Relaxed structures: CuCo2AlO4

Biaxial strain was applied to CuCo2AlO4 in the (001) plane. Positive strain is tensile. Indices refer to the conventional cell of the ordered crystal (C2/m). The atoms and the rest of the lattice relaxed, so that the only stress is the imposed one.

CuCo2AlO4 (C2/m), unstable to distortion according to a learned potential, relaxed in PBEsol (VASP):
{"group": "C2/m", "cell": {"a": 11.502, "b": 2.837, "c": 4.885, "beta": 98.09}, "sites": [["Al", "2d", 0, 0.5, 0.5], ["Co", "4i", 0.2494, 0.5, 0.2492], ["Cu", "2a", 0, 0, 0], ["O", "4i", 0.1635, 0.5, 0.5586], ["O", "4i", 0.1652, 0, 0.0534]]}

CuCo2AlO4 (C2/m), unstable to distortion according to a learned potential, relaxed in TPSS (VASP):
{"group": "C2/m", "cell": {"a": 11.6, "b": 2.86, "c": 4.933, "beta": 98.13}, "sites": [["Al", "2d", 0, 0.5, 0.5], ["Co", "4i", 0.2497, 0.5, 0.2496], ["Cu", "2a", 0, 0, 0], ["O", "4i", 0.1621, 0.5, 0.5579], ["O", "4i", 0.1648, 0, 0.0535]]}

CuCo2AlO4 (C2/m), unstable to distortion according to a learned potential, relaxed in PBE (SIESTA):
{"group": "C2/m", "cell": {"a": 11.712, "b": 2.869, "c": 4.952, "beta": 98.07}, "sites": [["Al", "2d", 0, 0.5, 0.5], ["Co", "4i", 0.2497, 0.5, 0.2492], ["Cu", "2a", 0, 0, 0], ["O", "4i", 0.1631, 0.5, 0.5578], ["O", "4i", 0.1656, 0, 0.0539]]}

CuCo2AlO4 (C2/m), -1.5% biaxial strain in the (001) plane, relaxed in PBEsol (VASP):
{"group": "C2/m", "cell": {"a": 11.329, "b": 2.794, "c": 4.948, "beta": 96.96}, "sites": [["Al", "2d", 0, 0.5, 0.5], ["Co", "4i", 0.249, 0.5, 0.2489], ["Cu", "2a", 0, 0, 0], ["O", "4i", 0.1636, 0.5, 0.5612], ["O", "4i", 0.1649, 0, 0.0542]]}

CuCo2AlO4 (C2/m), -1.5% biaxial strain in the (001) plane, relaxed in PBE (SIESTA):
{"group": "C2/m", "cell": {"a": 11.537, "b": 2.826, "c": 5.01, "beta": 96.85}, "sites": [["Al", "2d", 0, 0.5, 0.5], ["Co", "4i", 0.2493, 0.5, 0.249], ["Cu", "2a", 0, 0, 0], ["O", "4i", 0.1631, 0.5, 0.5607], ["O", "4i", 0.1652, 0, 0.0551]]}

CuCo2AlO4 (C2/m), -0.75% biaxial strain in the (001) plane, relaxed in PBEsol (VASP):
{"group": "C2/m", "cell": {"a": 11.416, "b": 2.816, "c": 4.917, "beta": 97.56}, "sites": [["Al", "2d", 0, 0.5, 0.5], ["Co", "4i", 0.2492, 0.5, 0.249], ["Cu", "2a", 0, 0, 0], ["O", "4i", 0.1635, 0.5, 0.5598], ["O", "4i", 0.165, 0, 0.0537]]}

CuCo2AlO4 (C2/m), -0.75% biaxial strain in the (001) plane, relaxed in PBE (SIESTA):
{"group": "C2/m", "cell": {"a": 11.625, "b": 2.848, "c": 4.98, "beta": 97.46}, "sites": [["Al", "2d", 0, 0.5, 0.5], ["Co", "4i", 0.2495, 0.5, 0.2491], ["Cu", "2a", 0, 0, 0], ["O", "4i", 0.1631, 0.5, 0.5592], ["O", "4i", 0.1654, 0, 0.0545]]}

CuCo2AlO4 (C2/m), +0.75% biaxial strain in the (001) plane, relaxed in PBEsol (VASP):
{"group": "C2/m", "cell": {"a": 11.588, "b": 2.858, "c": 4.855, "beta": 98.59}, "sites": [["Al", "2d", 0, 0.5, 0.5], ["Co", "4i", 0.2496, 0.5, 0.2493], ["Cu", "2a", 0, 0, 0], ["O", "4i", 0.1634, 0.5, 0.5576], ["O", "4i", 0.1653, 0, 0.0531]]}

CuCo2AlO4 (C2/m), +0.75% biaxial strain in the (001) plane, relaxed in PBE (SIESTA):
{"group": "C2/m", "cell": {"a": 11.801, "b": 2.891, "c": 4.922, "beta": 98.6}, "sites": [["Al", "2d", 0, 0.5, 0.5], ["Co", "4i", 0.2498, 0.5, 0.2494], ["Cu", "2a", 0, 0, 0], ["O", "4i", 0.1631, 0.5, 0.5566], ["O", "4i", 0.1659, 0, 0.0534]]}

CuCo2AlO4 (C2/m), +1.5% biaxial strain in the (001) plane, relaxed in PBEsol (VASP):
{"group": "C2/m", "cell": {"a": 11.675, "b": 2.88, "c": 4.825, "beta": 99.04}, "sites": [["Al", "2d", 0, 0.5, 0.5], ["Co", "4i", 0.2497, 0.5, 0.2495], ["Cu", "2a", 0, 0, 0], ["O", "4i", 0.1634, 0.5, 0.5567], ["O", "4i", 0.1655, 0, 0.0529]]}

CuCo2AlO4 (C2/m), +1.5% biaxial strain in the (001) plane, relaxed in TPSS (VASP):
{"group": "C2/m", "cell": {"a": 11.774, "b": 2.902, "c": 4.874, "beta": 99.24}, "sites": [["Al", "2d", 0, 0.5, 0.5], ["Co", "4i", 0.25, 0.5, 0.2499], ["Cu", "2a", 0, 0, 0], ["O", "4i", 0.1619, 0.5, 0.5555], ["O", "4i", 0.1651, 0, 0.0525]]}

CuCo2AlO4 (C2/m), +1.5% biaxial strain in the (001) plane, relaxed in PBE (SIESTA):
{"group": "C2/m", "cell": {"a": 11.888, "b": 2.912, "c": 4.892, "beta": 99.09}, "sites": [["Al", "2d", 0, 0.5, 0.5], ["Co", "4i", 0.25, 0.5, 0.2496], ["Cu", "2a", 0, 0, 0], ["O", "4i", 0.163, 0.5, 0.5556], ["O", "4i", 0.1661, 0, 0.053]]}

CuCo2AlO4 (C2/m), +1.5% biaxial strain in the (001) plane, other dimensions held, relaxed in PBEsol (VASP):
{"group": "C2/m", "cell": {"a": 11.674, "b": 2.88, "c": 4.887, "beta": 98.21}, "sites": [["Al", "2d", 0, 0.5, 0.5], ["Co", "4i", 0.2497, 0.5, 0.2492], ["Cu", "2a", 0, 0, 0], ["O", "4i", 0.1638, 0.5, 0.5587], ["O", "4i", 0.1658, 0, 0.0543]]}

CuCo2AlO4 (C2/m), +1.5% biaxial strain in the (001) plane, other dimensions held, relaxed in PBE (SIESTA):
{"group": "C2/m", "cell": {"a": 11.888, "b": 2.912, "c": 4.953, "beta": 98.19}, "sites": [["Al", "2d", 0, 0.5, 0.5], ["Co", "4i", 0.2499, 0.5, 0.2493], ["Cu", "2a", 0, 0, 0], ["O", "4i", 0.1635, 0.5, 0.5579], ["O", "4i", 0.1664, 0, 0.0548]]}
